Relaxed structures: FeRuN4

In FeRuN4, every Ru atom was replaced by Ta or Ir. Each began in the structure of FeRuN4, and the atoms and the lattice relaxed within its symmetry.

FeRuN4 (P21212), relaxed in r2SCAN:
{"group": "P2_12_12", "cell": {"a": 3.936, "b": 4.758, "c": 5.313}, "sites": [["Fe", "2a", 0, 0, 0.8812], ["N", "4c", 0.1244, 0.4051, 0.8802], ["N", "4c", 0.1281, 0.4112, 0.3582], ["Ru", "2a", 0, 0, 0.3702]]}

FeRuN4 (P21212), relaxed in PBEsol:
{"group": "P2_12_12", "cell": {"a": 3.943, "b": 4.724, "c": 5.224}, "sites": [["Fe", "2a", 0, 0, 0.8799], ["N", "4c", 0.1248, 0.4037, 0.8813], ["N", "4c", 0.1293, 0.4102, 0.3599], ["Ru", "2a", 0, 0, 0.3715]]}

FeRuN4 (P21212), relaxed in HSE06:
{"group": "P2_12_12", "cell": {"a": 3.906, "b": 4.757, "c": 5.286}, "sites": [["Fe", "2a", 0, 0, 0.8817], ["N", "4c", 0.1246, 0.4102, 0.3563], ["N", "4c", 0.1268, 0.4075, 0.8795], ["Ru", "2a", 0, 0, 0.3662]]}

FeRuN4 (P21212), relaxed in HSEsol:
{"group": "P2_12_12", "cell": {"a": 3.883, "b": 4.719, "c": 5.228}, "sites": [["Fe", "2a", 0, 0, 0.881], ["N", "4c", 0.1261, 0.4098, 0.3553], ["N", "4c", 0.1268, 0.4064, 0.8795], ["Ru", "2a", 0, 0, 0.3676]]}

TaFeN4 (P21212), unstable to distortion according to a learned potential, relaxed in PBEsol:
{"group": "P2_12_12", "cell": {"a": 4.017, "b": 4.585, "c": 5.704}, "sites": [["Fe", "2a", 0, 0, 0.8582], ["N", "4c", 0.1305, 0.4067, 0.9263], ["N", "4c", 0.1483, 0.4191, 0.4032], ["Ta", "2a", 0, 0, 0.3134]]}

TaFeN4 (P21212), unstable to distortion according to a learned potential, relaxed in HSE06:
{"group": "P2_12_12", "cell": {"a": 4.001, "b": 4.726, "c": 5.676}, "sites": [["Fe", "2a", 0, 0, 0.8656], ["N", "4c", 0.1332, 0.4106, 0.9114], ["N", "4c", 0.1427, 0.415, 0.3959], ["Ta", "2a", 0, 0, 0.3276]]}

TaFeN4 (P21212), unstable to distortion according to a learned potential, relaxed in HSEsol:
{"group": "P2_12_12", "cell": {"a": 3.983, "b": 4.657, "c": 5.633}, "sites": [["Fe", "2a", 0, 0, 0.8632], ["N", "4c", 0.1324, 0.4092, 0.9169], ["N", "4c", 0.1447, 0.4164, 0.3981], ["Ta", "2a", 0, 0, 0.3231]]}

FeIrN4 (P21212), relaxed in PBEsol:
{"group": "P2_12_12", "cell": {"a": 3.93, "b": 4.736, "c": 5.283}, "sites": [["Fe", "2a", 0, 0, 0.8898], ["Ir", "2a", 0, 0, 0.3645], ["N", "4c", 0.1262, 0.4016, 0.8872], ["N", "4c", 0.1349, 0.4102, 0.366]]}

FeIrN4 (P21212), relaxed in HSE06:
{"group": "P2_12_12", "cell": {"a": 3.909, "b": 4.771, "c": 5.282}, "sites": [["Fe", "2a", 0, 0, 0.8891], ["Ir", "2a", 0, 0, 0.3654], ["N", "4c", 0.127, 0.4052, 0.8875], ["N", "4c", 0.1313, 0.4114, 0.3659]]}

FeIrN4 (P21212), relaxed in HSEsol:
{"group": "P2_12_12", "cell": {"a": 3.889, "b": 4.737, "c": 5.234}, "sites": [["Fe", "2a", 0, 0, 0.8886], ["Ir", "2a", 0, 0, 0.3654], ["N", "4c", 0.1272, 0.4044, 0.8879], ["N", "4c", 0.132, 0.4112, 0.3653]]}

TaFeN4 (P21212), held on the lattice of FeRuN4, relaxed in r2SCAN:
{"group": "P2_12_12", "cell": {"a": 3.936, "b": 4.758, "c": 5.315}, "sites": [["Fe", "2a", 0, 0, 0.8625], ["N", "4c", 0.1262, 0.4035, 0.9155], ["N", "4c", 0.1416, 0.415, 0.3913], ["Ta", "2a", 0, 0, 0.3292]]}

TaFeN4 (P21212), held on the lattice of FeRuN4, relaxed in PBEsol (doubtful: this method may have relaxed the cell to another structure than the given one):
{"group": "P2_12_12", "cell": {"a": 3.943, "b": 4.724, "c": 5.224}, "sites": [["Fe", "2a", 0, 0, 0.8914], ["N", "4c", 0.1257, 0.4032, 0.881], ["N", "4c", 0.1385, 0.413, 0.3314], ["Ta", "2a", 0, 0, 0.3981]]}

TaFeN4 (P21212), held on the lattice of FeRuN4, relaxed in HSE06:
{"group": "P2_12_12", "cell": {"a": 3.905, "b": 4.758, "c": 5.286}, "sites": [["Fe", "2a", 0, 0, 0.8614], ["N", "4c", 0.1268, 0.4043, 0.9143], ["N", "4c", 0.1384, 0.4133, 0.391], ["Ta", "2a", 0, 0, 0.3309]]}

TaFeN4 (P21212), held on the lattice of FeRuN4, relaxed in HSEsol:
{"group": "P2_12_12", "cell": {"a": 3.883, "b": 4.72, "c": 5.229}, "sites": [["Fe", "2a", 0, 0, 0.8592], ["N", "4c", 0.1256, 0.4029, 0.9179], ["N", "4c", 0.1387, 0.4137, 0.3929], ["Ta", "2a", 0, 0, 0.3278]]}
